Computed properties of PtPd2Hg (C2/m)

The starting structure is that of PdAu (R-3m), with Au replaced by equal parts of Pt and Hg in one ordered arrangement.

Method
The geometry is from PBE (Quantum ESPRESSO, 45 Ry cutoff) under symmetry constraints. Values from the machine-learned potential MACE-MPA-0 follow a separate relaxation.

Computing times, on virtual CPUs of a shared server
Method | k-points | One run
PBE (Quantum ESPRESSO) | 14×14×8 | 2.7 min on 8 CPUs
MACE-MPA-0 | n/a | under 1 s on 1 CPU
One run is the wall time to compute the 4-atom cell from scratch, at fixed geometry with those k-points, plus any analysis of its bands, orbitals and charges, which differs between methods.

The density of states is a broadened average over interpolated bands, and can be 20% or more from the value at the Fermi level itself. The Fermi velocity is from interpolated bands, which at times puts it 10 to 20% too low.

Structure
{"space_group": "C2/m (No. 12)", "abc_angstrom": [9.305, 2.908, 5.009], "angles": [90, 100.29, 90], "sites": [["Pd", "4i", 0.2473, 0, 0.7412], ["Pt", "2d", 0, 0.5, 0.5], ["Hg", "2a", 0, 0, 0]]}

Properties
Property | PBE | MACE-MPA-0
Formation energy (eV/atom) | −0.037 | −0.048
Volume per atom (Å³) | 16.67 | 16.70
Bulk modulus (GPa) | n/a | 153
Density of states at E_F (states/eV per atom) | 0.96 | n/a
Highest phonon at Γ (cm⁻¹) | n/a | 178
Mean Fermi velocity (10⁵ m/s) | 3.1 | n/a

It has no band gap in PBE, and the states at the Fermi level are mainly Pd d and Pt d.

Stability
At 0 K, PBE in the program VASP finds no imaginary vibration at the zone centre.